Relaxed structures: ScAl4BN6

Hydrostatic pressure was applied to ScAl4BN6. The atoms and the lattice relaxed at each pressure.

ScAl4BN6 (P3m1), at 1.5 GPa, relaxed in PBEsol (Quantum ESPRESSO):
{"group": "P3m1", "cell": {"a": 3.085, "c": 14.948}, "sites": [["Al", "1a", 0, 0, 0.1721], ["Al", "1a", 0, 0, 0.8373], ["Al", "1c", "2/3", "1/3", 0.0046], ["Al", "1c", "2/3", "1/3", 0.3395], ["B", "1a", 0, 0, 0.4997], ["N", "1a", 0, 0, 0.2984], ["N", "1a", 0, 0, 0.5984], ["N", "1a", 0, 0, 0.9636], ["N", "1c", "2/3", "1/3", 0.1309], ["N", "1c", "2/3", "1/3", 0.467], ["N", "1c", "2/3", "1/3", 0.7951], ["Sc", "1c", "2/3", "1/3", 0.6536]]}

ScAl4BN6 (P3m1), at 3 GPa, relaxed in PBEsol (Quantum ESPRESSO):
{"group": "P3m1", "cell": {"a": 3.077, "c": 14.918}, "sites": [["Al", "1a", 0, 0, 0.1721], ["Al", "1a", 0, 0, 0.8374], ["Al", "1c", "2/3", "1/3", 0.0046], ["Al", "1c", "2/3", "1/3", 0.3394], ["B", "1a", 0, 0, 0.4995], ["N", "1a", 0, 0, 0.2984], ["N", "1a", 0, 0, 0.5983], ["N", "1a", 0, 0, 0.9636], ["N", "1c", "2/3", "1/3", 0.1309], ["N", "1c", "2/3", "1/3", 0.4669], ["N", "1c", "2/3", "1/3", 0.7952], ["Sc", "1c", "2/3", "1/3", 0.6538]]}

ScAl4BN6 (P3m1), at 4.5 GPa, relaxed in PBEsol (Quantum ESPRESSO):
{"group": "P3m1", "cell": {"a": 3.069, "c": 14.887}, "sites": [["Al", "1a", 0, 0, 0.1721], ["Al", "1a", 0, 0, 0.8374], ["Al", "1c", "2/3", "1/3", 0.0046], ["Al", "1c", "2/3", "1/3", 0.3394], ["B", "1a", 0, 0, 0.4993], ["N", "1a", 0, 0, 0.2983], ["N", "1a", 0, 0, 0.5982], ["N", "1a", 0, 0, 0.9637], ["N", "1c", "2/3", "1/3", 0.1309], ["N", "1c", "2/3", "1/3", 0.4669], ["N", "1c", "2/3", "1/3", 0.7952], ["Sc", "1c", "2/3", "1/3", 0.6539]]}
